Crystal record: BeMg4S3Te2 (R3m)

This crystal was modelled from BeZn4S3Te2 (R3m; itself made from ZnS by substitution) by replacing Zn by Mg.

The geometry is from r2SCAN (our DFT code, 500 eV cutoff) under symmetry constraints. Single-point runs followed with the hybrid HSE06 (VASP). Values from PBEsol (our DFT code) follow a separate relaxation.

Computing times, on virtual CPUs of a shared AMD EPYC server
Method | k-points | One run
r2SCAN (our DFT code) | 7×7×7 | 1.7 min on 1 CPU
PBEsol (our DFT code) | 7×7×7 | 78 s on 1 CPU
rMGGAC (VASP) | 7×7×7 | not given
r2SCAN+D3(BJ) (our DFT code) | 7×7×7 | 56 s on 1 CPU
HSE06 (VASP) | 4×4×4 | not given
sX-LDA (VASP) | 4×4×4 | not given
One run is the wall time to compute the 10-atom cell from scratch, at fixed geometry with those k-points, plus any analysis of its bands, orbitals and charges, which differs between methods.

A machine-learned potential finds that this structure, once disturbed, distorts and gains at least 56 meV per atom. Spin-orbit coupling is left out of the properties listed below, though the crystal holds Te. The formation energy's elemental references include the S8 molecule.

data_BeMg4S3Te2
_symmetry_space_group_name_H-M 'R3m'
_symmetry_Int_Tables_number 160
_cell_length_a 4.099
_cell_length_b 4.099
_cell_length_c 51.454
_cell_angle_alpha 90
_cell_angle_beta 90
_cell_angle_gamma 120
loop_
_atom_site_label
_atom_site_fract_x
_atom_site_fract_y
_atom_site_fract_z
Be1 0 0 0.3925
S1 0 0 0.0481
S2 0 0 0.2561
S3 0 0 0.652
Mg1 0 0 0.0006
Mg2 0 0 0.7971
Mg3 0 0 0.2088
Mg4 0 0 0.6047
Te1 0 0 0.4394
Te2 0 0 0.8507

Be has 3 S at 2.43 and 1 Te at 2.41 Å.

Property | r2SCAN | HSE06 | PBEsol
Band gap (eV) | 1.72 | 2.00 | 1.03
Formation energy (eV/atom) | −1.141 | n/a | −0.935
Volume per atom (Å³) | 24.96 | n/a | 24.59
Bulk modulus (GPa) | n/a | n/a | 49
Harmonic-mean electron mass (m_e) | 0.274 | n/a | 0.233
Harmonic-mean hole mass (m_e) | 0.52 | n/a | 0.46

In r2SCAN the gap is direct; the valence edge is mainly Te p; the conduction edge is mainly Be s, Mg s and S s.

At 0 K, r2SCAN finds no imaginary vibration at the zone centre, though PBEsol finds a vibration that is very soft or unstable.